Crystal record: Ni10SeS7 (P1)

This crystal was derived from Pt5Se4 (P21/c) by replacing 87.5% of the Se by S in an ordered pattern, then replacing Pt by Ni.

How was it computed?
Structure relaxed by r2SCAN in a DFT program. Also run on that structure: the hybrid HSE06. Relaxed separately: PBEsol.

Computing times, on virtual CPUs of a shared AMD EPYC server
Method | k-points | One run
r2SCAN | 5×7×3 | 2.7 min on 2 CPUs
PBEsol | 5×7×3 | 3.1 min on 1 CPU
HSE06 | 5×7×3 | 2.5 min on 8 CPUs
HSEsol | 5×7×3 | 2.2 min on 8 CPUs
One run is the wall time to compute the 18-atom cell from scratch, at fixed geometry with those k-points, plus any analysis of its bands, orbitals and charges, which differs between methods.

The properties listed below are for a state with no moment on Ni. The formation energy's elemental references include the S8 molecule. HSE06 tends to make a metal's bands too wide and its moments too large, so a GGA is often nearer to measurement. The density of states is a broadened average over interpolated bands, and can be 20% or more from the value at the Fermi level itself.

Where are the atoms?
The crystal is triclinic (P1). Its primitive cell in POSCAR format:
Ni10SeS7
1.0
6.0096 -0.0155 -0.1001
-0.0111 4.1346 0.0058
-2.2042 0.0181 9.9663
S Se Ni
7 1 10
Direct
0.0877 0.6381 0.8698
0.916 0.3646 0.1314
0.9086 0.1417 0.6318
0.0806 0.8562 0.3629
0.4996 0.0685 0.8623
0.5021 0.9334 0.1399
0.5008 0.4291 0.3593
0.4962 0.5701 0.6395
0.0012 0.5001 0.4997
0.0034 0.9975 0.0028
0.2283 0.648 0.1881
0.7814 0.3418 0.819
0.7764 0.1557 0.3093
0.2149 0.8638 0.6932
0.3248 0.1583 0.4985
0.674 0.8315 0.4898
0.671 0.6767 0.9974
0.3329 0.325 0.0051

What does the calculation predict?
Property | Method and value
Formation energy (eV/atom) | r2SCAN gives −0.328, PBEsol gives −0.333
Volume per atom (Å³) | r2SCAN gives 13.71, PBEsol gives 13.30
Density of states within 0.4 eV of E_F (states/eV per atom) | r2SCAN gives 0.52, HSE06 gives 0.35, PBEsol gives 0.56

It has no band gap in r2SCAN, and the states at the Fermi level are mainly Ni d and S p. It has none in HSE06 or HSEsol either. The machine-learned potential SevenNet-0 has no result, as its relaxation didn't settle in 90 steps.